CsRbCd2SbAs (Amm2)

This crystal was derived from CsRbCd2Sb2 (P4mm) by replacing 50% of the Sb by As in an ordered pattern, then rearranging the As and Sb atoms into a pattern of space group Amm2.

Structure relaxed by HSE06 in our DFT code. Also run on that structure: r2SCAN+SOC (our DFT code). Relaxed separately: r2SCAN (our DFT code) and the machine-learned potential PET-OMAD-S.

Computing times, on virtual CPUs of a shared AMD EPYC server
Method | k-points | One run
HSE06 (our DFT code) | 4×4×4 | 2.2 min on 16 CPUs
HSE06 (VASP) | 2×2×2 | not given
r2SCAN (our DFT code) | 4×4×4 | 2.9 min on 4 CPUs
r2SCAN+SOC (our DFT code) | 4×4×4 | 2.2 min on 16 CPUs
HISS (our DFT code) | 2×2×2 | 81 s on 4 CPUs
PET-OMAD-S | n/a | under 1 s on 1 CPU
One run is the wall time to compute the 24-atom cell from scratch, at fixed geometry with those k-points, plus any analysis of its bands, orbitals and charges, which differs between methods. Semilocal runs correct the energies, forces and stresses of HSE06 (VASP) and HISS (our DFT code) for a coarse k-mesh, and a single run's time leaves them out.

Method | Band gap (eV) | Formation energy (eV/atom) | Volume per atom (Å³) | Bulk modulus (GPa)
HSE06 | 0.50 | −0.475 | 33.84 | n/a
r2SCAN | 0.19 | −0.527 | 33.57 | n/a
r2SCAN+SOC | 0.06 | n/a | n/a | n/a
PET-OMAD-S | n/a | −0.401 | 32.04 | 20

In HSE06 the gap is indirect; the valence edge is mainly Sb p and As p; the conduction edge is mainly Cd s.

At 0 K, PET-OMAD-S finds no imaginary vibration at the zone centre.

Orthorhombic, Amm2 (No. 38), with a = 9.572 Å, b = 9.574 Å, c = 17.726 Å
Rb 4c (0.239, 0, 0.4103), 4c (0.239, 0, 0.9168)
Cd 8f (0.243, 0.256, 0.0784), 2a (0, 0, 0.0792), 2b (1/2, 0, 0.5775), 2a (0, 0, 0.5772), 2b (1/2, 0, 0.0799)
As 4d (0, 0.251, 0.4886), 4c (0.248, 0, 0.6649)
Sb 4e (1/2, 0.251, 0.4811), 4c (0.249, 0, 0.1759)
Cs 4d (0, 0.265, 0.2562), 4e (1/2, 0.265, 0.2530)